Relaxed structures: Sr2InSn

Films of Sr2InSn with (100) faces were cut to different thicknesses. Each has the bulk's composition, and bare surfaces. Indices refer to the conventional cell of the ordered crystal (P21/m). The in-plane lattice was held at the bulk's, and all atoms relaxed.

The (100) surface of Sr2InSn (P21/m), 6.2 Å film, relaxed in r2SCAN:
8
Lattice="4.6764 0 0 0 9.6441 0 0 0 17.46" pbc="T T F"
Sn 3.507 7.279 6.711
Sr 3.507 3.957 7.03
Sr 1.169 9.574 7.229
In 1.169 6.145 8.048
In 3.507 1.431 9.412
Sr 3.507 7.646 10.231
Sr 1.169 3.619 10.43
Sn 1.169 0.297 10.749

The (100) surface of Sr2InSn (P21/m), 6.2 Å film, relaxed in PBEsol:
8
Lattice="4.6309 0 0 0 9.5015 0 0 0 17.46" pbc="T T F"
Sn 3.473 7.194 6.718
Sr 3.473 3.902 7.056
Sr 1.158 9.456 7.242
In 1.158 6.074 8.076
In 3.473 1.39 9.384
Sr 3.473 7.51 10.218
Sr 1.158 3.563 10.404
Sn 1.158 0.271 10.742

The (100) surface of Sr2InSn (P21/m), 12.5 Å film, relaxed in r2SCAN:
16
Lattice="4.6764 0 0 0 9.6441 0 0 0 23.6983" pbc="T T F"
Sn 3.507 7.247 6.578
Sr 3.507 3.871 7.047
Sr 1.169 9.515 7.347
In 1.169 6.056 7.851
In 3.507 1.455 9.471
Sr 3.507 7.501 10.109
Sr 1.169 3.821 10.606
Sn 1.169 0.273 10.89
Sn 3.507 5.235 12.808
Sr 3.507 1.687 13.093
Sr 1.169 7.651 13.589
In 1.169 4.053 14.227
In 3.507 9.096 15.848
Sr 3.507 5.637 16.351
Sr 1.169 1.637 16.652
Sn 1.169 7.906 17.12

The (100) surface of Sr2InSn (P21/m), 12.5 Å film, relaxed in PBEsol:
16
Lattice="4.6309 0 0 0 9.5015 0 0 0 23.6983" pbc="T T F"
Sn 3.473 7.227 6.634
Sr 3.473 3.865 7.102
Sr 1.158 9.462 7.394
In 1.158 6.036 7.917
In 3.473 1.453 9.493
Sr 3.473 7.405 10.143
Sr 1.158 3.786 10.604
Sn 1.158 0.283 10.914
Sn 3.473 5.144 12.784
Sr 3.473 1.641 13.094
Sr 1.158 7.523 13.555
In 1.158 3.974 14.205
In 3.473 8.892 15.781
Sr 3.473 5.466 16.304
Sr 1.158 1.562 16.597
Sn 1.158 7.701 17.064

The (100) surface of Sr2InSn (P21/m), 18.7 Å film, relaxed in r2SCAN:
24
Lattice="4.6764 0 0 0 9.6441 0 0 0 29.9365" pbc="T T F"
Sn 3.507 7.232 6.535
Sr 3.507 3.843 7.017
Sr 1.169 9.495 7.319
In 1.169 6.033 7.773
In 3.507 1.423 9.447
Sr 3.507 7.468 10.082
Sr 1.169 3.78 10.538
Sn 1.169 0.225 10.853
Sn 3.507 5.176 12.72
Sr 3.507 1.618 13.07
Sr 1.169 7.604 13.639
In 1.169 4.018 14.135
In 3.507 9.066 15.802
Sr 3.507 5.481 16.297
Sr 1.169 1.822 16.867
Sn 1.169 7.909 17.217
Sn 3.507 3.215 19.083
Sr 3.507 9.304 19.398
Sr 1.169 5.616 19.854
In 1.169 2.017 20.49
In 3.507 7.052 22.163
Sr 3.507 3.589 22.618
Sr 1.169 9.241 22.919
Sn 1.169 5.852 23.401

The (100) surface of Sr2InSn (P21/m), 18.7 Å film, relaxed in PBEsol:
24
Lattice="4.6309 0 0 0 9.5015 0 0 0 29.9365" pbc="T T F"
Sn 3.473 7.208 6.629
Sr 3.473 3.838 7.107
Sr 1.158 9.441 7.408
In 1.158 6.014 7.885
In 3.473 1.433 9.508
Sr 3.473 7.383 10.152
Sr 1.158 3.758 10.578
Sn 1.158 0.246 10.918
Sn 3.473 5.112 12.742
Sr 3.473 1.6 13.099
Sr 1.158 7.505 13.648
In 1.158 3.956 14.149
In 3.473 8.935 15.787
Sr 3.473 5.386 16.288
Sr 1.158 1.789 16.837
Sn 1.158 7.778 17.194
Sn 3.473 3.143 19.018
Sr 3.473 9.133 19.359
Sr 1.158 5.508 19.784
In 1.158 1.956 20.428
In 3.473 6.877 22.051
Sr 3.473 3.45 22.529
Sr 1.158 9.053 22.829
Sn 1.158 5.683 23.307
